Relaxed structures: Ta2W3MoN6

One point defect at a time was put into Ta2W3MoN6: Ta-on-W antisite (site 3 of 3); O interstitial. The perfect cell has 36 atoms. Its lattice was held, and the atoms relaxed.

Ta2W3MoN6 (Cm), relaxed in r2SCAN:
{"group": "Cm", "cell": {"a": 12.538, "b": 2.888, "c": 7.607, "beta": 115.41}, "sites": [["Mo", "2a", 0.2506, 0, 0.7497], ["N", "2a", 0.0532, 0.5, 0.113], ["N", "2a", 0.054, 0, 0.6082], ["N", "2a", 0.2207, 0, 0.4421], ["N", "2a", 0.2235, 0.5, 0.9507], ["N", "2a", 0.39, 0, 0.2755], ["N", "2a", 0.3925, 0.5, 0.7783], ["Ta", "2a", 0.0854, 0, 0.9188], ["Ta", "2a", 0.415, 0, 0.5811], ["W", "2a", 0.0835, 0.5, 0.417], ["W", "2a", 0.2492, 0.5, 0.2499], ["W", "2a", 0.4158, 0.5, 0.0825]]}

Ta2W3MoN6 (Cm), relaxed in PBEsol:
{"group": "Cm", "cell": {"a": 12.48, "b": 2.874, "c": 7.573, "beta": 115.42}, "sites": [["Mo", "2a", 0.2505, 0, 0.7499], ["N", "2a", 0.0535, 0.5, 0.1131], ["N", "2a", 0.0544, 0, 0.6086], ["N", "2a", 0.2206, 0, 0.4425], ["N", "2a", 0.2239, 0.5, 0.9494], ["N", "2a", 0.3898, 0, 0.2754], ["N", "2a", 0.3918, 0.5, 0.7787], ["Ta", "2a", 0.0853, 0, 0.9188], ["Ta", "2a", 0.4149, 0, 0.5811], ["W", "2a", 0.0835, 0.5, 0.4172], ["W", "2a", 0.2492, 0.5, 0.2496], ["W", "2a", 0.4159, 0.5, 0.0823]]}

A neutral Ta-on-W antisite (site 3 of 3) in Ta2W3MoN6 (Cm), 36-atom cell, relaxed in r2SCAN:
36
Lattice="3.3097 0 -6.8497 -6.2688 -4.3315 -0.041 -6.2688 4.3315 -0.041" pbc="T T T"
W -4.289 -1.443 -6.332
W 1.98 -0.001 -6.291
W -4.282 1.444 -6.335
N -2.661 -2.888 -6.113
N -2.665 0 -6.113
N -2.665 2.888 -6.113
W -6.934 -1.45 -5.201
W -0.665 0.006 -5.16
Ta -6.922 1.444 -5.197
N -5.246 -2.888 -5.018
N -5.251 0.002 -5.008
N -5.251 2.885 -5.008
W -3.293 -2.888 -4.03
W -3.293 0.002 -4.026
W -3.293 2.886 -4.026
N -7.922 -0.002 -3.884
N -1.653 -1.442 -3.843
N -1.661 1.444 -3.844
Ta -5.947 -2.888 -2.92
Ta -5.943 -0.003 -2.906
Ta -5.943 2.891 -2.906
N -10.558 0.003 -2.765
N -4.289 -1.446 -2.724
N -4.293 1.444 -2.714
Mo -8.569 0.001 -1.775
Mo -2.3 -1.445 -1.734
Mo -2.301 1.444 -1.736
N -6.897 -1.448 -1.564
N -6.878 1.444 -1.565
N -0.628 0.004 -1.523
Ta -4.934 -1.438 -0.6
Ta -11.203 -0.006 -0.641
Ta -4.93 1.444 -0.588
N -9.576 -1.447 -0.402
N -3.307 0.003 -0.361
N -9.564 1.444 -0.422

A neutral Ta-on-W antisite (site 3 of 3) in Ta2W3MoN6 (Cm), 36-atom cell, relaxed in PBEsol:
36
Lattice="3.2948 0 -6.8183 -6.2398 -4.3112 -0.0405 -6.2398 4.3112 -0.0405" pbc="T T T"
W -4.267 -1.436 -6.304
W 1.973 -0.001 -6.264
W -4.261 1.437 -6.305
N -2.647 -2.874 -6.085
N -2.648 0 -6.085
N -2.648 2.874 -6.085
W -6.9 -1.445 -5.177
Ta -6.89 1.437 -5.174
W -0.66 0.008 -5.137
N -5.225 -2.874 -4.993
N -5.228 0.001 -4.985
N -5.228 2.874 -4.985
W -3.277 -2.874 -4.009
W -3.278 0.002 -4.006
W -3.278 2.872 -4.006
N -7.887 -0.003 -3.863
N -1.647 -1.434 -3.822
N -1.656 1.437 -3.822
Ta -5.92 -2.874 -2.905
Ta -5.916 -0.004 -2.892
Ta -5.916 2.878 -2.892
N -4.266 -1.44 -2.709
N -10.505 0.003 -2.749
N -4.271 1.437 -2.699
Mo -8.53 0.001 -1.765
Mo -2.29 -1.438 -1.725
Mo -2.293 1.437 -1.726
N -6.873 -1.441 -1.554
N -6.857 1.437 -1.556
N -0.633 0.004 -1.514
Ta -4.912 -1.431 -0.596
Ta -11.151 -0.006 -0.637
Ta -4.908 1.437 -0.585
N -9.524 -1.44 -0.408
N -3.284 0.003 -0.368
N -9.513 1.437 -0.427

A neutral O interstitial in Ta2W3MoN6 (Cm), 36-atom cell, relaxed in r2SCAN:
37
Lattice="3.3097 0 -6.8497 -6.2688 -4.3315 -0.041 -6.2688 4.3315 -0.041" pbc="T T T"
W -4.299 -1.482 -6.366
W 1.993 0.008 -6.253
W -4.319 1.472 -6.349
N -2.645 -2.877 -6.182
N -2.611 -0.015 -6.111
N -2.686 2.873 -6.118
W -6.972 -1.422 -5.177
W -0.627 0.007 -5.184
W -6.933 1.461 -5.212
N -5.301 -2.827 -5.046
N -5.288 0.015 -5.028
N -5.258 2.899 -4.982
W -3.237 -2.664 -4.185
W -3.286 2.695 -4.063
W -3.28 0.003 -3.99
N -1.598 -1.386 -3.856
N -7.958 0.045 -3.918
N -1.645 1.392 -3.853
O -4.321 -3.683 -2.995
Ta -6.047 -2.801 -2.928
Ta -5.999 0.011 -2.93
Ta -5.963 2.826 -2.883
N -4.32 -1.35 -2.743
N -4.332 1.353 -2.701
N -10.32 -0.578 -2.498
Mo -2.311 -1.461 -1.767
Mo -2.307 1.444 -1.733
Mo -8.494 -0.101 -1.592
N -6.874 -1.455 -1.548
N -0.618 -0.023 -1.507
N -6.921 1.432 -1.541
Ta -4.914 -1.433 -0.615
Ta -11.205 -0.048 -0.58
Ta -4.94 1.409 -0.569
N -3.289 -0.017 -0.365
N -9.602 1.445 -0.429
N -9.594 -1.498 -0.309

A neutral O interstitial in Ta2W3MoN6 (Cm), 36-atom cell, relaxed in PBEsol:
37
Lattice="3.2948 0 -6.8183 -6.2398 -4.3112 -0.0405 -6.2398 4.3112 -0.0405" pbc="T T T"
W -4.27 -1.462 -6.324
W -4.292 1.458 -6.317
N -2.629 -2.863 -6.151
W 1.983 0.008 -6.23
N -2.599 -0.014 -6.086
N -2.668 2.86 -6.094
W -6.933 -1.417 -5.157
W -0.627 0.008 -5.157
W -6.898 1.457 -5.19
N -5.27 -2.815 -5.019
N -5.263 0.015 -5.005
N -5.229 2.884 -4.963
W -3.216 -2.673 -4.156
W -3.272 0.001 -3.987
W -3.267 2.702 -4.042
N -7.928 0.044 -3.896
N -1.597 -1.381 -3.834
N -1.652 1.388 -3.834
O -4.315 -3.671 -2.971
Ta -6.032 -2.788 -2.91
Ta -5.968 0.011 -2.916
Ta -5.936 2.816 -2.872
N -4.295 -1.349 -2.731
N -4.302 1.345 -2.689
N -10.272 -0.583 -2.476
Mo -2.299 -1.454 -1.75
Mo -2.303 1.427 -1.716
Mo -8.458 -0.086 -1.607
N -6.856 -1.44 -1.534
N -0.631 -0.023 -1.495
N -6.89 1.428 -1.534
Ta -4.893 -1.427 -0.613
Ta -11.152 -0.047 -0.579
Ta -4.912 1.405 -0.57
N -3.269 -0.02 -0.366
N -9.545 1.436 -0.43
N -9.531 -1.492 -0.319
